Relaxed structures: RuCu8

Hydrostatic pressure was applied to RuCu8. The atoms and the lattice relaxed at each pressure.

RuCu8 (I4/mmm), relaxed in N12 (VASP):
{"group": "I4/mmm", "cell": {"a": 7.672, "c": 3.63}, "sites": [["Cu", "8h", 0.1689, 0.1689, 0.5], ["Cu", "8i", 0, 0.3353, 0], ["Ru", "2a", 0, 0, 0]]}

RuCu8 (I4/mmm), at 3 GPa, relaxed in r2SCAN (our DFT code):
{"group": "I4/mmm", "cell": {"a": 7.611, "c": 3.595}, "sites": [["Cu", "8h", 0.1695, 0.1695, 0.5], ["Cu", "8i", 0, 0.3358, 0], ["Ru", "2a", 0, 0, 0]]}

RuCu8 (I4/mmm), at 3 GPa, relaxed in PBEsol (our DFT code):
{"group": "I4/mmm", "cell": {"a": 7.585, "c": 3.58}, "sites": [["Cu", "8h", 0.1693, 0.1693, 0.5], ["Cu", "8i", 0, 0.3356, 0], ["Ru", "2a", 0, 0, 0]]}

RuCu8 (I4/mmm), at 3 GPa, relaxed in N12 (VASP):
{"group": "I4/mmm", "cell": {"a": 7.625, "c": 3.607}, "sites": [["Cu", "8h", 0.1692, 0.1692, 0.5], ["Cu", "8i", 0, 0.3355, 0], ["Ru", "2a", 0, 0, 0]]}

RuCu8 (I4/mmm), at 3 GPa, relaxed in HSE06 (our DFT code):
{"group": "I4/mmm", "cell": {"a": 7.64, "c": 3.681}, "sites": [["Cu", "8h", 0.1683, 0.1683, 0.5], ["Cu", "8i", 0, 0.3348, 0], ["Ru", "2a", 0, 0, 0]]}

RuCu8 (I4/mmm), at 3 GPa, relaxed in HISS (our DFT code):
{"group": "I4/mmm", "cell": {"a": 7.619, "c": 3.692}, "sites": [["Cu", "8h", 0.1682, 0.1682, 0.5], ["Cu", "8i", 0, 0.3351, 0], ["Ru", "2a", 0, 0, 0]]}

RuCu8 (I4/mmm), at 6 GPa, relaxed in r2SCAN (our DFT code):
{"group": "I4/mmm", "cell": {"a": 7.574, "c": 3.576}, "sites": [["Cu", "8h", 0.1696, 0.1696, 0.5], ["Cu", "8i", 0, 0.3359, 0], ["Ru", "2a", 0, 0, 0]]}

RuCu8 (I4/mmm), at 6 GPa, relaxed in PBEsol (our DFT code):
{"group": "I4/mmm", "cell": {"a": 7.548, "c": 3.562}, "sites": [["Cu", "8h", 0.1695, 0.1695, 0.5], ["Cu", "8i", 0, 0.3358, 0], ["Ru", "2a", 0, 0, 0]]}

RuCu8 (I4/mmm), at 6 GPa, relaxed in N12 (VASP):
{"group": "I4/mmm", "cell": {"a": 7.582, "c": 3.586}, "sites": [["Cu", "8h", 0.1694, 0.1694, 0.5], ["Cu", "8i", 0, 0.3357, 0], ["Ru", "2a", 0, 0, 0]]}

RuCu8 (I4/mmm), at 6 GPa, relaxed in HSE06 (our DFT code):
{"group": "I4/mmm", "cell": {"a": 7.598, "c": 3.656}, "sites": [["Cu", "8h", 0.1686, 0.1686, 0.5], ["Cu", "8i", 0, 0.335, 0], ["Ru", "2a", 0, 0, 0]]}

RuCu8 (I4/mmm), at 6 GPa, relaxed in HISS (our DFT code):
{"group": "I4/mmm", "cell": {"a": 7.575, "c": 3.668}, "sites": [["Cu", "8h", 0.1684, 0.1684, 0.5], ["Cu", "8i", 0, 0.3354, 0], ["Ru", "2a", 0, 0, 0]]}

RuCu8 (I4/mmm), at 9 GPa, relaxed in r2SCAN (our DFT code):
{"group": "I4/mmm", "cell": {"a": 7.538, "c": 3.559}, "sites": [["Cu", "8h", 0.1698, 0.1698, 0.5], ["Cu", "8i", 0, 0.336, 0], ["Ru", "2a", 0, 0, 0]]}

RuCu8 (I4/mmm), at 9 GPa, relaxed in PBEsol (our DFT code):
{"group": "I4/mmm", "cell": {"a": 7.514, "c": 3.545}, "sites": [["Cu", "8h", 0.1696, 0.1696, 0.5], ["Cu", "8i", 0, 0.3359, 0], ["Ru", "2a", 0, 0, 0]]}

RuCu8 (I4/mmm), at 9 GPa, relaxed in N12 (VASP):
{"group": "I4/mmm", "cell": {"a": 7.543, "c": 3.567}, "sites": [["Cu", "8h", 0.1696, 0.1696, 0.5], ["Cu", "8i", 0, 0.3359, 0], ["Ru", "2a", 0, 0, 0]]}

RuCu8 (I4/mmm), at 9 GPa, relaxed in HSE06 (our DFT code):
{"group": "I4/mmm", "cell": {"a": 7.559, "c": 3.632}, "sites": [["Cu", "8h", 0.1688, 0.1688, 0.5], ["Cu", "8i", 0, 0.3352, 0], ["Ru", "2a", 0, 0, 0]]}

RuCu8 (I4/mmm), at 9 GPa, relaxed in HISS (our DFT code):
{"group": "I4/mmm", "cell": {"a": 7.534, "c": 3.646}, "sites": [["Cu", "8h", 0.1687, 0.1687, 0.5], ["Cu", "8i", 0, 0.3355, 0], ["Ru", "2a", 0, 0, 0]]}

RuCu8 (I4/mmm), at 12 GPa, relaxed in r2SCAN (our DFT code):
{"group": "I4/mmm", "cell": {"a": 7.506, "c": 3.543}, "sites": [["Cu", "8h", 0.1699, 0.1699, 0.5], ["Cu", "8i", 0, 0.3362, 0], ["Ru", "2a", 0, 0, 0]]}

RuCu8 (I4/mmm), at 12 GPa, relaxed in PBEsol (our DFT code):
{"group": "I4/mmm", "cell": {"a": 7.482, "c": 3.53}, "sites": [["Cu", "8h", 0.1697, 0.1697, 0.5], ["Cu", "8i", 0, 0.336, 0], ["Ru", "2a", 0, 0, 0]]}

RuCu8 (I4/mmm), at 12 GPa, relaxed in N12 (VASP):
{"group": "I4/mmm", "cell": {"a": 7.507, "c": 3.549}, "sites": [["Cu", "8h", 0.1697, 0.1697, 0.5], ["Cu", "8i", 0, 0.336, 0], ["Ru", "2a", 0, 0, 0]]}

RuCu8 (I4/mmm), at 12 GPa, relaxed in r2SCAN+SOC (our DFT code):
{"group": "I4/mmm", "cell": {"a": 7.505, "c": 3.543}, "sites": [["Cu", "8h", 0.1699, 0.1699, 0.5], ["Cu", "8i", 0, 0.3362, 0], ["Ru", "2a", 0, 0, 0]]}

RuCu8 (I4/mmm), at 12 GPa, relaxed in HSE06 (our DFT code):
{"group": "I4/mmm", "cell": {"a": 7.524, "c": 3.611}, "sites": [["Cu", "8h", 0.169, 0.169, 0.5], ["Cu", "8i", 0, 0.3354, 0], ["Ru", "2a", 0, 0, 0]]}

RuCu8 (I4/mmm), at 12 GPa, relaxed in HISS (our DFT code):
{"group": "I4/mmm", "cell": {"a": 7.498, "c": 3.626}, "sites": [["Cu", "8h", 0.1689, 0.1689, 0.5], ["Cu", "8i", 0, 0.3357, 0], ["Ru", "2a", 0, 0, 0]]}
